Relaxed structures: LuPO4

One point defect at a time was put into LuPO4: Lu vacancy; P-on-Lu antisite; O interstitial. The perfect cell has 36 atoms. Its lattice was held, and the atoms relaxed.

A neutral Lu vacancy in LuPO4 (I41/amd), 36-atom cell, spin-polarized, relaxed in PBEsol (VASP):
{"group": "I-4m2", "cell": {"a": 6.796, "c": 17.855}, "sites": [["Lu", "2d", 0, 0.5, 0.75], ["Lu", "4e", 0, 0, 0.1672], ["Lu", "4f", 0, 0.5, 0.0814], ["O", "8i", 0, 0.1766, 0.0548], ["O", "8i", 0, 0.1771, 0.721], ["O", "8i", 0, 0.1843, 0.3834], ["O", "8i", 0, 0.3223, 0.8588], ["O", "8i", 0, 0.3225, 0.1958], ["O", "8i", 0, 0.3293, 0.5308], ["P", "2a", 0, 0, 0], ["P", "2c", 0, 0.5, 0.25], ["P", "4e", 0, 0, 0.3347], ["P", "4f", 0, 0.5, 0.5873]]}

A neutral P-on-Lu antisite in LuPO4 (I41/amd), 36-atom cell, relaxed in PBEsol (VASP):
36
Lattice="-6.7955 0 0 0 -6.7955 0 -3.3978 3.3978 8.9275" pbc="T T T"
P -3.395 -3.383 0.007
O -4.775 -6.592 0.433
O -2.384 0.03 0.54
O -4.594 -3.396 0.986
O -2.191 -3.401 0.982
Lu -6.789 -3.34 1.515
P -3.534 0.068 1.508
O -6.733 -5.607 1.954
O -6.749 -1.274 2.137
O -3.639 -1.165 2.428
O -3.554 -5.553 2.499
Lu -3.408 -3.385 2.982
P -6.805 -0.002 2.959
O -8.011 -3.447 3.477
O -5.587 -3.442 3.559
O -8.047 0.064 3.897
O -5.634 0.071 4.003
P -6.83 -3.413 4.479
Lu -3.427 -0.015 4.466
O -3.312 -2.222 4.961
O -3.316 -4.634 5.073
O -6.873 -2.187 5.423
O -6.873 -4.595 5.481
Lu -6.8 0 5.943
P -3.428 -3.391 5.978
O -8.964 -0.122 6.435
O -4.575 -0.213 6.508
O -4.68 -3.335 6.82
O -9.062 -3.31 7.074
Lu -6.73 -3.381 7.445
P -3.34 -0.112 7.425
O -6.803 -1.184 7.954
O -6.812 1.221 7.963
O -3.377 1.025 8.409
O -9.999 -1.373 8.467
P -9.811 -3.039 8.844

A neutral O interstitial in LuPO4 (I41/amd), 36-atom cell, relaxed in PBEsol (VASP):
37
Lattice="-6.7955 0 0 0 -6.7955 0 -3.3978 3.3978 8.9275" pbc="T T T"
O -2.113 -6.424 0.339
O -4.539 0.111 0.446
O -2.177 -3.518 0.925
O -4.585 -3.385 0.956
P -3.282 0.211 1.305
Lu -6.783 -3.367 1.472
O -2.889 -1.203 1.934
O -6.805 -5.553 1.991
O -6.813 -1.153 1.991
O -3.397 -5.614 2.47
O -4.09 -1.35 2.796
Lu -3.397 -3.42 2.991
P -6.838 0.047 2.974
O -8.003 -3.358 3.458
O -5.596 -3.441 3.484
O -8.066 0.022 3.92
O -5.674 0.108 3.995
P -6.805 -3.376 4.433
Lu -3.467 -0.008 4.493
O -3.384 -4.601 4.958
O -3.307 -2.19 5.032
O -6.84 -4.562 5.425
O -6.782 -2.154 5.385
Lu -6.844 0.058 5.941
P -3.356 -3.415 5.953
O -4.624 0.012 6.481
O -9.011 0.085 6.459
O -8.957 -3.454 6.935
O -4.571 -3.412 6.902
Lu -6.761 -3.337 7.352
P -3.407 0.037 7.44
O -6.87 -1.138 7.873
O -6.741 1.269 7.982
O -3.345 -1.177 8.389
O -3.43 1.234 8.424
Lu -10.135 -3.356 8.906
P -6.785 0.021 8.902
